Relaxed structures: Y2TaNbO8

In Y2TaNbO8, one Y atom in 4 (site 1 of 2) was replaced by Al, Lu or Hf. All runs used one cell of 24 atoms, in which the atoms and the lattice relaxed.

Al substituting for Y (site 1 of 2) in Y2TaNbO8 (C2), 1 in 4, relaxed in PBE (VASP):
24
Lattice="0.1869 -5.6018 3.8876 0.1869 5.6018 3.8876 -6.8315 0 -0.0889" pbc="T T T"
O -3.352 -0.309 1.763
Ta -5.095 1.056 1.84
Y -1.642 1.431 1.994
O -6.435 2.385 2.027
O 0.073 -0.378 2.056
O -2.98 -3.288 2.377
O -5.045 -2.104 3.542
O -1.878 3.276 3.531
O -5.101 0.532 3.684
O -1.392 -5.241 3.8
Al -3.229 -2.255 3.843
Nb -3.229 4.534 3.843
O -5.065 -5.241 3.886
Nb 0.187 -1.094 3.888
Y 0.187 4.096 3.888
O -1.356 0.532 4.002
O -1.412 -2.104 4.145
O -4.58 3.276 4.155
O -3.478 -3.288 5.309
O -6.531 -0.378 5.63
Y -4.816 1.431 5.692
O -0.022 2.385 5.659
Ta -1.363 1.056 5.846
O -3.106 -0.309 5.923

Lu substituting for Y (site 1 of 2) in Y2TaNbO8 (C2), 1 in 4, relaxed in PBE (VASP):
24
Lattice="0.1545 -5.5127 3.8315 0.1545 5.5127 3.8315 -7.0471 0 -0.0201" pbc="T T T"
O -3.352 -0.37 1.755
Ta -5.198 1.137 1.905
Y -1.693 1.431 1.91
O -0.008 -0.343 2.092
O -6.627 2.318 2.231
O -3.103 -3.186 2.281
O -5.442 -2.287 3.476
O -1.95 3.196 3.486
O -1.486 -5.162 3.678
O -4.964 0.356 3.671
Lu -3.369 -1.428 3.821
Nb 0.155 -1.176 3.831
Y 0.155 4.078 3.831
Nb -3.369 4.346 3.821
O -5.252 -5.162 3.965
O -1.774 0.356 3.972
O -1.296 -2.287 4.167
O -4.788 3.196 4.156
O -3.635 -3.186 5.362
O -0.111 2.318 5.412
O -6.73 -0.343 5.551
Ta -1.54 1.137 5.738
Y -5.045 1.431 5.732
O -3.386 -0.37 5.887

Hf substituting for Y (site 1 of 2) in Y2TaNbO8 (C2), 1 in 4, spin-polarized, relaxed in PBE (VASP):
24
Lattice="0.137 -5.4528 3.8335 0.137 5.4528 3.8335 -6.9753 0 0.0092" pbc="T T T"
O -3.32 -0.449 1.846
Y -1.694 1.434 1.891
O 0.061 -0.269 2.03
Ta -5.186 1.087 1.956
O -6.557 2.352 2.21
O -3.047 -3.151 2.37
O -5.275 -2.212 3.414
O -1.952 3.122 3.516
O -1.58 -5.127 3.703
O -4.86 0.331 3.729
Hf -3.351 -1.456 3.838
Nb 0.137 -1.122 3.834
Y 0.137 4.049 3.834
Nb -3.351 4.296 3.838
O -1.841 0.331 3.947
O -5.121 -5.127 3.973
O -4.749 3.122 4.16
O -1.426 -2.212 4.262
O -3.655 -3.151 5.306
O -0.144 2.352 5.466
O -6.763 -0.269 5.646
Ta -1.515 1.087 5.72
O -3.381 -0.449 5.831
Y -5.008 1.434 5.785
